CsKCuBrCl6 (P42/mmc)

This crystal was modelled from Cs2CuBrCl6 (I4/mmm) by replacing 50% of the Cs by K in an ordered pattern, then rearranging the K and Cs atoms into a pattern of space group P42/mmc.

How was it computed?
We optimised the atoms and lattice with plane-wave HSE06 in VASP, keeping the symmetry. We then ran r2SCAN-L (VASP) on the result. For comparison we relaxed it with r2SCAN (VASP) and the machine-learned potential MACE-MPA-0.

Computing times, on virtual CPUs of a shared Intel Xeon server
Method | k-points | One run
HSE06 (VASP) | 2×2×2 | 9.8 min on 16 CPUs
r2SCAN (VASP) | 3×3×2 | 5.2 min on 8 CPUs
r2SCAN-L (VASP) | 3×3×2 | 11 min on 4 CPUs
DD-r2SCANH (VASP) | 2×2×1 | 3.1 min on 8 CPUs
MACE-MPA-0 | n/a | under 1 s on 1 CPU
One run is the wall time to compute the 20-atom cell from scratch, at fixed geometry with those k-points, plus any analysis of its bands, orbitals and charges, which differs between methods. One run of DD-r2SCANH (VASP) leaves out the run for its permittivity. Semilocal runs correct the energies, forces and stresses of HSE06 (VASP) for a coarse k-mesh, and a single run's time leaves them out.

A machine-learned potential finds that this structure, once disturbed, distorts and gains at least 11 meV per atom. The formation energy's elemental references include the Br2 molecule. r2SCAN-L is an orbital-free form of r2SCAN, which takes the density's Laplacian in place of the kinetic energy density. r2SCAN-L typically makes a semiconductor's gap 0.8 eV too narrow. The HSE06 k-mesh is coarse, which can put its gap about 0.05 eV off.

Where are the atoms?
The crystal is tetragonal, P42/mmc (No. 131), with a = 7.627 Å, c = 10.863 Å. Its sites are Cl 4i (1/2, 0, 0.2178), 8q (0.200, 0.298, 0); Cu 2c (0, 1/2, 0); Br 2d (1/2, 0, 0); K 2e (0, 0, 1/4); Cs 2f (1/2, 1/2, 1/4). Cu has 4 Cl at 2.17 Å.

What does the calculation predict?
Band gap (eV): HSE06 gives 1.49, r2SCAN gives 0.71, r2SCAN-L gives 0.76
Formation energy (eV/atom): HSE06 gives −1.017, r2SCAN gives −1.184, MACE-MPA-0 gives −1.116
Volume per atom (Å³): HSE06 gives 31.59, r2SCAN gives 29.70, MACE-MPA-0 gives 32.01
Harmonic-mean electron mass (m_e): r2SCAN gives 0.352
Harmonic-mean hole mass (m_e): r2SCAN gives 0.61

In HSE06 the gap is direct in this ordered cell. PBEsol in the program VASP disagrees on the harmonic-mean electron mass, giving 0.231 m_e.

What is known of its stability?
At 0 K, MACE-MPA-0 finds it unstable, with imaginary vibration at the zone centre (down to 45i cm⁻¹). In HSE06 another ordering, of space group P4/nmm, lies 2 meV/atom lower.